Relaxed structures: Ga2Sb

A uniaxial stress strained Ga2Sb along [0001]. Positive strain is tensile. The atoms and the rest of the lattice relaxed, so that the only stress is the imposed one.

Ga2Sb (P63/mmc), relaxed in optB86b-vdW (VASP):
{"group": "P6_3/mmc", "cell": {"a": 5.04, "c": 6.056}, "sites": [["Ga", "2a", 0, 0, 0], ["Ga", "2c", "1/3", "2/3", 0.25], ["Sb", "2d", "1/3", "2/3", 0.75]]}

Ga2Sb (P63/mmc), relaxed in SCAN (VASP):
{"group": "P6_3/mmc", "cell": {"a": 5.048, "c": 5.873}, "sites": [["Ga", "2a", 0, 0, 0], ["Ga", "2c", "1/3", "2/3", 0.25], ["Sb", "2d", "1/3", "2/3", 0.75]]}

Ga2Sb (P63/mmc), -1.2% uniaxial strain along [0001], relaxed in r2SCAN (our DFT code):
{"group": "P6_3/mmc", "cell": {"a": 5.055, "c": 5.941}, "sites": [["Ga", "2a", 0, 0, 0], ["Ga", "2c", "1/3", "2/3", 0.25], ["Sb", "2d", "1/3", "2/3", 0.75]]}

Ga2Sb (P63/mmc), -1.2% uniaxial strain along [0001], relaxed in PBEsol (our DFT code):
{"group": "P6_3/mmc", "cell": {"a": 4.992, "c": 5.898}, "sites": [["Ga", "2a", 0, 0, 0], ["Ga", "2c", "1/3", "2/3", 0.25], ["Sb", "2d", "1/3", "2/3", 0.75]]}

Ga2Sb (P63/mmc), -1.2% uniaxial strain along [0001], relaxed in optB86b-vdW (VASP):
{"group": "P6_3/mmc", "cell": {"a": 5.067, "c": 5.973}, "sites": [["Ga", "2a", 0, 0, 0], ["Ga", "2c", "1/3", "2/3", 0.25], ["Sb", "2d", "1/3", "2/3", 0.75]]}

Ga2Sb (P63/mmc), -1.2% uniaxial strain along [0001], relaxed in SCAN (VASP):
{"group": "P6_3/mmc", "cell": {"a": 5.086, "c": 5.801}, "sites": [["Ga", "2a", 0, 0, 0], ["Ga", "2c", "1/3", "2/3", 0.25], ["Sb", "2d", "1/3", "2/3", 0.75]]}

Ga2Sb (P63/mmc), -1.2% uniaxial strain along [0001], relaxed in HSE06 (our DFT code):
{"group": "P6_3/mmc", "cell": {"a": 5.073, "c": 5.825}, "sites": [["Ga", "2a", 0, 0, 0], ["Ga", "2c", "1/3", "2/3", 0.25], ["Sb", "2d", "1/3", "2/3", 0.75]]}

Ga2Sb (P63/mmc), +1.2% uniaxial strain along [0001], relaxed in r2SCAN (our DFT code):
{"group": "P6_3/mmc", "cell": {"a": 5.017, "c": 6.085}, "sites": [["Ga", "2a", 0, 0, 0], ["Ga", "2c", "1/3", "2/3", 0.25], ["Sb", "2d", "1/3", "2/3", 0.75]]}

Ga2Sb (P63/mmc), +1.2% uniaxial strain along [0001], relaxed in PBEsol (our DFT code):
{"group": "P6_3/mmc", "cell": {"a": 4.957, "c": 6.042}, "sites": [["Ga", "2a", 0, 0, 0], ["Ga", "2c", "1/3", "2/3", 0.25], ["Sb", "2d", "1/3", "2/3", 0.75]]}

Ga2Sb (P63/mmc), +1.2% uniaxial strain along [0001], relaxed in optB86b-vdW (VASP):
{"group": "P6_3/mmc", "cell": {"a": 5.026, "c": 6.118}, "sites": [["Ga", "2a", 0, 0, 0], ["Ga", "2c", "1/3", "2/3", 0.25], ["Sb", "2d", "1/3", "2/3", 0.75]]}

Ga2Sb (P63/mmc), +1.2% uniaxial strain along [0001], relaxed in SCAN (VASP):
{"group": "P6_3/mmc", "cell": {"a": 5.026, "c": 5.942}, "sites": [["Ga", "2a", 0, 0, 0], ["Ga", "2c", "1/3", "2/3", 0.25], ["Sb", "2d", "1/3", "2/3", 0.75]]}

Ga2Sb (P63/mmc), +1.2% uniaxial strain along [0001], relaxed in HSE06 (our DFT code):
{"group": "P6_3/mmc", "cell": {"a": 5.057, "c": 5.966}, "sites": [["Ga", "2a", 0, 0, 0], ["Ga", "2c", "1/3", "2/3", 0.25], ["Sb", "2d", "1/3", "2/3", 0.75]]}

Ga2Sb (P63/mmc), +2.4% uniaxial strain along [0001], relaxed in r2SCAN (our DFT code):
{"group": "P6_3/mmc", "cell": {"a": 5.004, "c": 6.157}, "sites": [["Ga", "2a", 0, 0, 0], ["Ga", "2c", "1/3", "2/3", 0.25], ["Sb", "2d", "1/3", "2/3", 0.75]]}

Ga2Sb (P63/mmc), +2.4% uniaxial strain along [0001], relaxed in PBEsol (our DFT code):
{"group": "P6_3/mmc", "cell": {"a": 4.945, "c": 6.113}, "sites": [["Ga", "2a", 0, 0, 0], ["Ga", "2c", "1/3", "2/3", 0.25], ["Sb", "2d", "1/3", "2/3", 0.75]]}

Ga2Sb (P63/mmc), +2.4% uniaxial strain along [0001], relaxed in optB86b-vdW (VASP):
{"group": "P6_3/mmc", "cell": {"a": 5.013, "c": 6.191}, "sites": [["Ga", "2a", 0, 0, 0], ["Ga", "2c", "1/3", "2/3", 0.25], ["Sb", "2d", "1/3", "2/3", 0.75]]}

Ga2Sb (P63/mmc), +2.4% uniaxial strain along [0001], relaxed in SCAN (VASP):
{"group": "P6_3/mmc", "cell": {"a": 5.002, "c": 6.012}, "sites": [["Ga", "2a", 0, 0, 0], ["Ga", "2c", "1/3", "2/3", 0.25], ["Sb", "2d", "1/3", "2/3", 0.75]]}

Ga2Sb (P63/mmc), +2.4% uniaxial strain along [0001], relaxed in HSE06 (our DFT code):
{"group": "P6_3/mmc", "cell": {"a": 5.047, "c": 6.037}, "sites": [["Ga", "2a", 0, 0, 0], ["Ga", "2c", "1/3", "2/3", 0.25], ["Sb", "2d", "1/3", "2/3", 0.75]]}

Ga2Sb (P63/mmc), +2.4% uniaxial strain along [0001], other dimensions held, relaxed in r2SCAN (our DFT code):
{"group": "P6_3/mmc", "cell": {"a": 5.031, "c": 6.157}, "sites": [["Ga", "2a", 0, 0, 0], ["Ga", "2c", "1/3", "2/3", 0.25], ["Sb", "2d", "1/3", "2/3", 0.75]]}

Ga2Sb (P63/mmc), +2.4% uniaxial strain along [0001], other dimensions held, relaxed in PBEsol (our DFT code):
{"group": "P6_3/mmc", "cell": {"a": 4.971, "c": 6.113}, "sites": [["Ga", "2a", 0, 0, 0], ["Ga", "2c", "1/3", "2/3", 0.25], ["Sb", "2d", "1/3", "2/3", 0.75]]}

Ga2Sb (P63/mmc), +2.4% uniaxial strain along [0001], other dimensions held, relaxed in optB86b-vdW (VASP):
{"group": "P6_3/mmc", "cell": {"a": 5.044, "c": 6.191}, "sites": [["Ga", "2a", 0, 0, 0], ["Ga", "2c", "1/3", "2/3", 0.25], ["Sb", "2d", "1/3", "2/3", 0.75]]}

Ga2Sb (P63/mmc), +2.4% uniaxial strain along [0001], other dimensions held, relaxed in SCAN (VASP):
{"group": "P6_3/mmc", "cell": {"a": 5.051, "c": 6.012}, "sites": [["Ga", "2a", 0, 0, 0], ["Ga", "2c", "1/3", "2/3", 0.25], ["Sb", "2d", "1/3", "2/3", 0.75]]}

Ga2Sb (P63/mmc), +2.4% uniaxial strain along [0001], other dimensions held, relaxed in HSE06 (our DFT code):
{"group": "P6_3/mmc", "cell": {"a": 5.065, "c": 6.037}, "sites": [["Ga", "2a", 0, 0, 0], ["Ga", "2c", "1/3", "2/3", 0.25], ["Sb", "2d", "1/3", "2/3", 0.75]]}
